Relaxed structures: ScZrTi2P2

In ScZrTi2P2, one P atom in 10 (next to 4 Sc, 4 Ti and 1 Zr) was replaced by B, Cl or As. All runs used one cell of 30 atoms, in which the atoms and the lattice relaxed.

ScZrTi2P2 (I4mm), relaxed in HSE12s:
{"group": "I4mm", "cell": {"a": 3.692, "c": 14.386}, "sites": [["P", "2a", 0, 0, 0.5507], ["P", "2a", 0, 0, 0.807], ["Sc", "2a", 0, 0, 0.9996], ["Ti", "4b", 0, 0.5, 0.1793], ["Zr", "2a", 0, 0, 0.3579]]}

ScZrTi2P2 (I4mm), relaxed in HSE06:
{"group": "I4mm", "cell": {"a": 3.691, "c": 14.405}, "sites": [["P", "2a", 0, 0, 0.5504], ["P", "2a", 0, 0, 0.8074], ["Sc", "2a", 0, 0, 0.9995], ["Ti", "4b", 0, 0.5, 0.1793], ["Zr", "2a", 0, 0, 0.358]]}

B substituting for P (next to 4 Sc, 4 Ti and 1 Zr) in ScZrTi2P2 (I4mm), 1 in 10, relaxed in r2SCAN:
{"group": "I4", "cell": {"a": 8.258, "c": 14.373}, "sites": [["B", "2a", 0, 0, 0.2434], ["P", "2a", 0, 0, 0.9915], ["P", "8c", 0.0976, 0.3008, 0.7508], ["P", "8c", 0.1001, 0.2998, 0.4917], ["Sc", "2a", 0, 0, 0.7999], ["Sc", "8c", 0.097, 0.2893, 0.2988], ["Ti", "4b", 0, 0.5, 0.1213], ["Ti", "8c", 0.0971, 0.8042, 0.1236], ["Ti", "8c", 0.1023, 0.8006, 0.6214], ["Zr", "2a", 0, 0, 0.4399], ["Zr", "8c", 0.0995, 0.3004, 0.9422]]}

B substituting for P (next to 4 Sc, 4 Ti and 1 Zr) in ScZrTi2P2 (I4mm), 1 in 10, relaxed in PBEsol:
{"group": "I4", "cell": {"a": 8.165, "c": 14.24}, "sites": [["B", "2a", 0, 0, 0.2444], ["P", "2a", 0, 0, 0.9913], ["P", "8c", 0.0976, 0.301, 0.7512], ["P", "8c", 0.1002, 0.2997, 0.4911], ["Sc", "2a", 0, 0, 0.8001], ["Sc", "8c", 0.0973, 0.29, 0.2991], ["Ti", "4b", 0, 0.5, 0.1212], ["Ti", "8c", 0.0973, 0.8044, 0.1236], ["Ti", "8c", 0.1019, 0.8006, 0.6213], ["Zr", "2a", 0, 0, 0.4394], ["Zr", "8c", 0.0993, 0.3003, 0.942]]}

B substituting for P (next to 4 Sc, 4 Ti and 1 Zr) in ScZrTi2P2 (I4mm), 1 in 10, relaxed in HSE12s:
{"group": "I4", "cell": {"a": 8.233, "c": 14.325}, "sites": [["B", "2a", 0, 0, 0.6413], ["P", "2a", 0, 0, 0.3929], ["P", "8c", 0.0972, 0.3005, 0.15], ["P", "8c", 0.0999, 0.2998, 0.893], ["Sc", "2a", 0, 0, 0.2003], ["Sc", "8c", 0.0969, 0.2885, 0.6988], ["Ti", "4b", 0, 0.5, 0.0213], ["Ti", "8c", 0.0971, 0.8024, 0.5231], ["Ti", "8c", 0.1024, 0.801, 0.0213], ["Zr", "2a", 0, 0, 0.8406], ["Zr", "8c", 0.0994, 0.3004, 0.3421]]}

B substituting for P (next to 4 Sc, 4 Ti and 1 Zr) in ScZrTi2P2 (I4mm), 1 in 10, relaxed in HSE06:
{"group": "I4", "cell": {"a": 8.226, "c": 14.349}, "sites": [["B", "2a", 0, 0, 0.2425], ["P", "2a", 0, 0, 0.9923], ["P", "8c", 0.0971, 0.3007, 0.7502], ["P", "8c", 0.0998, 0.3, 0.4926], ["Sc", "2a", 0, 0, 0.8002], ["Sc", "8c", 0.0968, 0.2884, 0.2989], ["Ti", "4b", 0, 0.5, 0.1215], ["Ti", "8c", 0.0968, 0.8034, 0.1233], ["Ti", "8c", 0.1033, 0.8012, 0.6214], ["Zr", "2a", 0, 0, 0.4403], ["Zr", "8c", 0.0994, 0.3004, 0.9419]]}

Cl substituting for P (next to 4 Sc, 4 Ti and 1 Zr) in ScZrTi2P2 (I4mm), 1 in 10, relaxed in r2SCAN:
{"group": "I4", "cell": {"a": 8.283, "c": 14.45}, "sites": [["Cl", "2a", 0, 0, 0.2507], ["P", "2a", 0, 0, 0.9921], ["P", "8c", 0.1, 0.3009, 0.4919], ["P", "8c", 0.1038, 0.3004, 0.7503], ["Sc", "2a", 0, 0, 0.8003], ["Sc", "8c", 0.1019, 0.3075, 0.3014], ["Ti", "4b", 0, 0.5, 0.1209], ["Ti", "8c", 0.0991, 0.7995, 0.6203], ["Ti", "8c", 0.1013, 0.7981, 0.1188], ["Zr", "2a", 0, 0, 0.4455], ["Zr", "8c", 0.1012, 0.3, 0.9424]]}

Cl substituting for P (next to 4 Sc, 4 Ti and 1 Zr) in ScZrTi2P2 (I4mm), 1 in 10, relaxed in PBEsol:
{"group": "I4", "cell": {"a": 8.195, "c": 14.29}, "sites": [["Cl", "2a", 0, 0, 0.2507], ["P", "2a", 0, 0, 0.9915], ["P", "8c", 0.1, 0.3008, 0.4914], ["P", "8c", 0.103, 0.3002, 0.7508], ["Sc", "2a", 0, 0, 0.8002], ["Sc", "8c", 0.1014, 0.306, 0.301], ["Ti", "4b", 0, 0.5, 0.1211], ["Ti", "8c", 0.0993, 0.7997, 0.6206], ["Ti", "8c", 0.101, 0.798, 0.1193], ["Zr", "2a", 0, 0, 0.4448], ["Zr", "8c", 0.101, 0.3, 0.9424]]}

Cl substituting for P (next to 4 Sc, 4 Ti and 1 Zr) in ScZrTi2P2 (I4mm), 1 in 10, relaxed in HSE12s:
{"group": "I4", "cell": {"a": 8.25, "c": 14.407}, "sites": [["Cl", "2a", 0, 0, 0.2497], ["P", "2a", 0, 0, 0.9933], ["P", "8c", 0.1, 0.301, 0.4932], ["P", "8c", 0.104, 0.3003, 0.7495], ["Sc", "2a", 0, 0, 0.8005], ["Sc", "8c", 0.102, 0.308, 0.3017], ["Ti", "4b", 0, 0.5, 0.1207], ["Ti", "8c", 0.0991, 0.7991, 0.62], ["Ti", "8c", 0.1014, 0.7988, 0.1188], ["Zr", "2a", 0, 0, 0.4452], ["Zr", "8c", 0.1014, 0.3, 0.9421]]}

Cl substituting for P (next to 4 Sc, 4 Ti and 1 Zr) in ScZrTi2P2 (I4mm), 1 in 10, relaxed in HSE06:
{"group": "I4", "cell": {"a": 8.25, "c": 14.419}, "sites": [["Cl", "2a", 0, 0, 0.2499], ["P", "2a", 0, 0, 0.993], ["P", "8c", 0.1001, 0.301, 0.4928], ["P", "8c", 0.1039, 0.3003, 0.7498], ["Sc", "2a", 0, 0, 0.8007], ["Sc", "8c", 0.1019, 0.3079, 0.3018], ["Ti", "4b", 0, 0.5, 0.1207], ["Ti", "8c", 0.0991, 0.7992, 0.62], ["Ti", "8c", 0.1014, 0.7987, 0.1188], ["Zr", "2a", 0, 0, 0.445], ["Zr", "8c", 0.1013, 0.3, 0.9421]]}

As substituting for P (next to 4 Sc, 4 Ti and 1 Zr) in ScZrTi2P2 (I4mm), 1 in 10, relaxed in r2SCAN:
{"group": "I4", "cell": {"a": 8.307, "c": 14.466}, "sites": [["As", "2a", 0, 0, 0.2523], ["P", "2a", 0, 0, 0.9921], ["P", "8c", 0.0999, 0.3001, 0.4917], ["P", "8c", 0.101, 0.2997, 0.75], ["Sc", "2a", 0, 0, 0.8002], ["Sc", "8c", 0.1011, 0.3041, 0.3006], ["Ti", "4b", 0, 0.5, 0.1207], ["Ti", "8c", 0.0991, 0.7997, 0.6208], ["Ti", "8c", 0.101, 0.7984, 0.1195], ["Zr", "2a", 0, 0, 0.445], ["Zr", "8c", 0.1002, 0.2997, 0.9425]]}

As substituting for P (next to 4 Sc, 4 Ti and 1 Zr) in ScZrTi2P2 (I4mm), 1 in 10, relaxed in PBEsol:
{"group": "I4", "cell": {"a": 8.215, "c": 14.325}, "sites": [["As", "2a", 0, 0, 0.2525], ["P", "2a", 0, 0, 0.9916], ["P", "8c", 0.0999, 0.3002, 0.4911], ["P", "8c", 0.1012, 0.2996, 0.7504], ["Sc", "2a", 0, 0, 0.8003], ["Sc", "8c", 0.1011, 0.3043, 0.3008], ["Ti", "4b", 0, 0.5, 0.1208], ["Ti", "8c", 0.099, 0.7996, 0.6209], ["Ti", "8c", 0.1011, 0.7982, 0.1195], ["Zr", "2a", 0, 0, 0.445], ["Zr", "8c", 0.1003, 0.2998, 0.9423]]}

As substituting for P (next to 4 Sc, 4 Ti and 1 Zr) in ScZrTi2P2 (I4mm), 1 in 10, relaxed in HSE12s:
{"group": "I4", "cell": {"a": 8.273, "c": 14.428}, "sites": [["As", "2a", 0, 0, 0.2516], ["P", "2a", 0, 0, 0.9933], ["P", "8c", 0.0999, 0.3002, 0.493], ["P", "8c", 0.101, 0.2997, 0.749], ["Sc", "2a", 0, 0, 0.8004], ["Sc", "8c", 0.1011, 0.3042, 0.3009], ["Ti", "4b", 0, 0.5, 0.1204], ["Ti", "8c", 0.0994, 0.7998, 0.6206], ["Ti", "8c", 0.1009, 0.7987, 0.1193], ["Zr", "2a", 0, 0, 0.4446], ["Zr", "8c", 0.1002, 0.2997, 0.9422]]}

As substituting for P (next to 4 Sc, 4 Ti and 1 Zr) in ScZrTi2P2 (I4mm), 1 in 10, relaxed in HSE06:
{"group": "I4", "cell": {"a": 8.27, "c": 14.447}, "sites": [["As", "2a", 0, 0, 0.2518], ["P", "2a", 0, 0, 0.9929], ["P", "8c", 0.0999, 0.3002, 0.4926], ["P", "8c", 0.101, 0.2997, 0.7493], ["Sc", "2a", 0, 0, 0.8005], ["Sc", "8c", 0.1011, 0.3042, 0.301], ["Ti", "4b", 0, 0.5, 0.1205], ["Ti", "8c", 0.0993, 0.7998, 0.6207], ["Ti", "8c", 0.1009, 0.7986, 0.1194], ["Zr", "2a", 0, 0, 0.4445], ["Zr", "8c", 0.1002, 0.2997, 0.9421]]}
